Relaxed structures: Sc2InAlO6

Biaxial strain was applied to Sc2InAlO6 in the (0001) plane. Positive strain is tensile. Indices refer to the conventional cell of the ordered crystal (R3). The atoms and the rest of the lattice relaxed, so that the only stress is the imposed one.

Sc2InAlO6 (R3), -2% biaxial strain in the (0001) plane, relaxed in PBE (VASP):
{"group": "R3", "cell": {"a": 5.162, "c": 14.41}, "sites": [["Al", "3a", 0, 0, 0.6528], ["In", "3a", 0, 0, 0.8638], ["O", "9b", 0.0039, 0.6202, 0.9185], ["O", "9b", 0.0163, 0.3005, 0.7427], ["Sc", "3a", 0, 0, 0.1448], ["Sc", "3a", 0, 0, 0.3547]]}

Sc2InAlO6 (R3), -1% biaxial strain in the (0001) plane, relaxed in PBE (VASP):
{"group": "R3", "cell": {"a": 5.215, "c": 14.289}, "sites": [["Al", "3a", 0, 0, 0.3476], ["In", "3a", 0, 0, 0.1356], ["O", "9b", 0.0494, 0.3667, 0.9239], ["O", "9b", 0.0503, 0.7125, 0.4149], ["Sc", "3a", 0, 0, 0.6444], ["Sc", "3a", 0, 0, 0.8559]]}

Sc2InAlO6 (R3), +1% biaxial strain in the (0001) plane, relaxed in PBE (VASP):
{"group": "R3", "cell": {"a": 5.32, "c": 14.058}, "sites": [["Al", "3a", 0, 0, 0.6517], ["In", "3a", 0, 0, 0.8655], ["O", "9b", 0.0058, 0.6222, 0.9182], ["O", "9b", 0.0156, 0.299, 0.7427], ["Sc", "3a", 0, 0, 0.1428], ["Sc", "3a", 0, 0, 0.3573]]}

Sc2InAlO6 (R3), +2% biaxial strain in the (0001) plane, relaxed in PBE (VASP):
{"group": "R3", "cell": {"a": 5.373, "c": 13.946}, "sites": [["Al", "3a", 0, 0, 0.3487], ["In", "3a", 0, 0, 0.134], ["O", "9b", 0.0501, 0.3681, 0.9239], ["O", "9b", 0.0502, 0.7104, 0.4153], ["Sc", "3a", 0, 0, 0.6418], ["Sc", "3a", 0, 0, 0.8578]]}

Sc2InAlO6 (R3), +2% biaxial strain in the (0001) plane, other dimensions held, relaxed in PBE (VASP):
{"group": "R3", "cell": {"a": 5.373, "c": 14.172}, "sites": [["Al", "3a", 0, 0, 0.3484], ["In", "3a", 0, 0, 0.1351], ["O", "9b", 0.0493, 0.3676, 0.9237], ["O", "9b", 0.0496, 0.7098, 0.4148], ["Sc", "3a", 0, 0, 0.6434], ["Sc", "3a", 0, 0, 0.8576]]}
